Magnetic moments of BaGdSi4N7 (P63mc)

The starting structure is that of SrYSi4N7 (P63mc), with Y replaced by Gd, and Sr replaced by Ba.

Method
VASP relaxed the atoms and the lattice in PBE+U, with PBE PAW potentials (N, Si, Ba_sv_GW, Gd), a 520 eV cutoff, Gaussian smearing of 0.05 eV, U = 6 eV on Gd f and 4×4×2 k-points along the computed cell's own vectors. The spins are collinear and spin–orbit coupling is left out, so no moment has an orbital part. An atom's moment is the part within a sphere round it, so the atoms' moments needn't add up to the cell's. In a test, a search of spin orders like the one below ended with antiparallel spins for three in four known antiferromagnets, and with parallel ones for seven in eight ferromagnets.

Computing times, on virtual CPUs of a shared server
Method | k-points | Work | Runs | Total CPU time
PBE+U (VASP) | 4×4×2 | 1 cell of 26 atoms, relaxed | 3 | 2.7 h
A total includes any relaxation, mostly from another method's geometry, and further runs for band edges, spin states, other properties or references, whose cells and meshes can differ.

The PBE+U formation energy is against the pure elements, each relaxed by the same method. It includes the fitted corrections of Wang et al. (2021) that the Materials Project uses: −0.361 eV for each N. In a test on known compounds, such values lay typically 0.05 eV per atom from measured enthalpies, and over 0.18 in one case of ten. It doesn't show whether the crystal is stable against other compounds.

Structure
The crystal is hexagonal, P63mc (No. 186), with a = 6.128 Å, c = 9.989 Å. These and the sites are of the conventional cell, and the computed one has 26 atoms.

Element | Site | Position | Spin moment in PBE+U (μB)
N | 2a | 0, 0, 0.3384 | 0.00
N | 6c | 0.3032, 0.1516, 0.0888 | −0.01
N | 6c | 0.5133, 0.0265, 0.3109 | −0.01
Si | 6c | 0.3489, 0.1745, 0.2596 | 0.00
Si | 2a | 0, 0, 0.0292 | 0.00
Ba | 2b | 1/3, 2/3, 0.0771 | 0.00
Gd | 2b | 1/3, 2/3, 0.4500 | 6.84

Results
Property | Method and value
Net spin moment of the 26-atom cell | PBE+U gives 14.00 μB
Formation energy | PBE+U gives −1.424 eV/atom
Volume | PBE+U gives 12.50 Å³ per atom

In PBE+U the state given has parallel spins, and a gap at the computed k-points. Its spins started with sizes of 7 μB on Gd. The crystal was first relaxed from a start with parallel spins, and one other pattern of signs was then tried at that geometry. The first state is the one given. The other had antiparallel spins that cancel, and lay within 1 meV per atom of Gd of it, above or below. So small a difference leaves the true order open. The relaxation kept the symmetry of the atoms and their starting spins. Any distortions of under 0.02 Å were then averaged out.